Relaxed structures: Zn8S7Se

The amount of In in Zn8S7Se was varied, by putting it in place of one Zn atom (site 3 of 4) in cells of 32 and 16 atoms. In each cell the atoms and the lattice relaxed.

Zn8S7Se (P-4m2), relaxed in r2SCAN:
{"group": "P-4m2", "cell": {"a": 3.836, "c": 21.682}, "sites": [["S", "1c", 0.5, 0.5, 0.5], ["S", "2e", 0, 0, 0.1301], ["S", "2e", 0, 0, 0.3767], ["S", "2f", 0.5, 0.5, 0.2534], ["Se", "1b", 0.5, 0.5, 0], ["Zn", "2g", 0, 0.5, 0.1918], ["Zn", "2g", 0, 0.5, 0.4384], ["Zn", "2g", 0, 0.5, 0.6849], ["Zn", "2g", 0, 0.5, 0.9316]]}

Zn8S7Se (P-4m2), relaxed in PBEsol:
{"group": "P-4m2", "cell": {"a": 3.813, "c": 21.553}, "sites": [["S", "1c", 0.5, 0.5, 0.5], ["S", "2e", 0, 0, 0.1302], ["S", "2e", 0, 0, 0.3768], ["S", "2f", 0.5, 0.5, 0.2535], ["Se", "1b", 0.5, 0.5, 0], ["Zn", "2g", 0, 0.5, 0.1919], ["Zn", "2g", 0, 0.5, 0.4384], ["Zn", "2g", 0, 0.5, 0.6849], ["Zn", "2g", 0, 0.5, 0.9315]]}

Zn8S7Se (P-4m2), relaxed in r2SCAN+D3(BJ):
{"group": "P-4m2", "cell": {"a": 3.816, "c": 21.57}, "sites": [["S", "1c", 0.5, 0.5, 0.5], ["S", "2e", 0, 0, 0.1301], ["S", "2e", 0, 0, 0.3767], ["S", "2f", 0.5, 0.5, 0.2535], ["Se", "1b", 0.5, 0.5, 0], ["Zn", "2g", 0, 0.5, 0.1918], ["Zn", "2g", 0, 0.5, 0.4384], ["Zn", "2g", 0, 0.5, 0.6849], ["Zn", "2g", 0, 0.5, 0.9316]]}

In substituting for Zn (site 3 of 4) in Zn8S7Se (P-4m2), 6.25% In, spin-polarized, relaxed in r2SCAN:
32
Lattice="-3.8733 3.8703 0 -3.8733 -3.8703 0 3.8733 0 21.9188" pbc="T T T"
Se -1.937 -1.906 0.141
Se -1.937 1.906 0.141
Zn -5.81 0 1.586
Zn -1.937 0 1.646
S -3.886 0 2.937
S 0.013 0 2.937
Zn -3.873 -1.935 4.264
Zn -3.873 1.935 4.264
S -1.937 -1.932 5.584
S -1.937 1.932 5.584
Zn -5.81 0 6.902
Zn -1.937 0 6.911
S -3.877 0 8.228
S 0.003 0 8.228
Zn -3.873 -1.935 9.549
Zn -3.873 1.935 9.549
S -1.937 -1.923 10.873
S -1.937 1.923 10.873
Zn -1.937 0 12.22
Zn 1.937 0 12.167
S -3.901 0 13.519
S 0.028 0 13.519
Zn 0 -1.935 14.841
Zn 0 1.935 14.841
S -1.937 -1.763 16.162
S -1.937 1.763 16.162
Zn -1.937 0 17.71
In 1.937 0 17.723
S -3.691 0 19.269
S -0.182 0 19.269
Zn 0 -1.935 20.592
Zn 0 1.935 20.592

In substituting for Zn (site 3 of 4) in Zn8S7Se (P-4m2), 6.25% In, spin-polarized, relaxed in PBEsol:
32
Lattice="-3.8489 3.8452 0 -3.8489 -3.8452 0 3.8489 0 21.7749" pbc="T T T"
Se -1.924 -1.893 0.139
Se -1.924 1.893 0.139
Zn -5.773 0 1.576
Zn -1.924 0 1.64
S -3.863 0 2.919
S 0.014 0 2.919
Zn -3.849 -1.923 4.236
Zn -3.849 1.923 4.236
S -1.924 -1.919 5.548
S -1.924 1.919 5.548
Zn -5.773 0 6.857
Zn -1.924 0 6.867
S -3.852 0 8.175
S 0.003 0 8.175
Zn -3.849 -1.923 9.488
Zn -3.849 1.923 9.488
S -1.924 -1.911 10.802
S -1.924 1.911 10.802
Zn -1.924 0 12.14
Zn 1.924 0 12.088
S -3.874 0 13.43
S 0.026 0 13.43
Zn 0 -1.923 14.745
Zn 0 1.923 14.745
S -1.924 -1.762 16.061
S -1.924 1.762 16.061
Zn -1.924 0 17.585
In 1.924 0 17.615
S -3.667 0 19.134
S -0.182 0 19.134
Zn 0 -1.923 20.45
Zn 0 1.923 20.45

In substituting for Zn (site 3 of 4) in Zn8S7Se (P-4m2), 6.25% In, spin-polarized, relaxed in r2SCAN+D3(BJ):
32
Lattice="-3.8524 3.8493 0 -3.8524 -3.8493 0 3.8524 0 21.802" pbc="T T T"
Se -1.926 -1.894 0.142
Se -1.926 1.894 0.142
Zn -5.779 0 1.577
Zn -1.926 0 1.643
S -3.867 0 2.923
S 0.015 0 2.923
Zn -3.852 -1.925 4.242
Zn -3.852 1.925 4.242
S -1.926 -1.921 5.555
S -1.926 1.921 5.555
Zn -5.779 0 6.865
Zn -1.926 0 6.875
S -3.856 0 8.184
S 0.004 0 8.184
Zn -3.852 -1.925 9.498
Zn -3.852 1.925 9.498
S -1.926 -1.911 10.813
S -1.926 1.911 10.813
Zn 1.926 0 12.098
Zn -1.926 0 12.156
S -3.881 0 13.445
S 0.029 0 13.445
Zn 0 -1.925 14.76
Zn 0 1.925 14.76
S -1.926 -1.753 16.074
S -1.926 1.753 16.074
Zn -1.926 0 17.615
In 1.926 0 17.629
S -3.67 0 19.167
S -0.183 0 19.167
Zn 0 -1.925 20.482
Zn 0 1.925 20.482

In substituting for Zn (site 3 of 4) in Zn8S7Se (P-4m2), 12.5% In, relaxed in r2SCAN:
16
Lattice="3.8752 0 0 0 3.8739 0 0 0 22.4888" pbc="T T T"
Se 1.938 1.937 0.328
Zn 1.938 0 1.8
S 0 0 3.122
Zn 0 1.937 4.445
S 1.938 1.937 5.765
Zn 1.938 0 7.085
S 0 0 8.405
Zn 0 1.937 9.725
S 1.938 1.937 11.045
Zn 1.938 0 12.366
S 0 0 13.689
Zn 0 1.937 15.013
S 1.938 1.937 16.352
In 1.938 0 18.178
S 0 0 20.004
Zn 0 1.937 21.345

In substituting for Zn (site 3 of 4) in Zn8S7Se (P-4m2), 12.5% In, relaxed in PBEsol:
16
Lattice="3.8523 0 0 0 3.8506 0 0 0 22.337" pbc="T T T"
Se 1.926 1.925 0.321
Zn 1.926 0 1.788
S 0 0 3.1
Zn 0 1.925 4.415
S 1.926 1.925 5.726
Zn 1.926 0 7.038
S 0 0 8.35
Zn 0 1.925 9.661
S 1.926 1.925 10.973
Zn 1.926 0 12.285
S 0 0 13.6
Zn 0 1.925 14.917
S 1.926 1.925 16.246
In 1.926 0 18.054
S 0 0 19.861
Zn 0 1.925 21.191

In substituting for Zn (site 3 of 4) in Zn8S7Se (P-4m2), 12.5% In, relaxed in r2SCAN+D3(BJ):
16
Lattice="3.8534 0 0 0 3.8518 0 0 0 22.3961" pbc="T T T"
Se 1.927 1.926 0.33
Zn 1.927 0 1.797
S 0 0 3.112
Zn 0 1.926 4.429
S 1.927 1.926 5.742
Zn 1.927 0 7.056
S 0 0 8.369
Zn 0 1.926 9.683
S 1.927 1.926 10.997
Zn 1.927 0 12.312
S 0 0 13.629
Zn 0 1.926 14.949
S 1.927 1.926 16.282
In 1.927 0 18.103
S 0 0 19.923
Zn 0 1.926 21.258
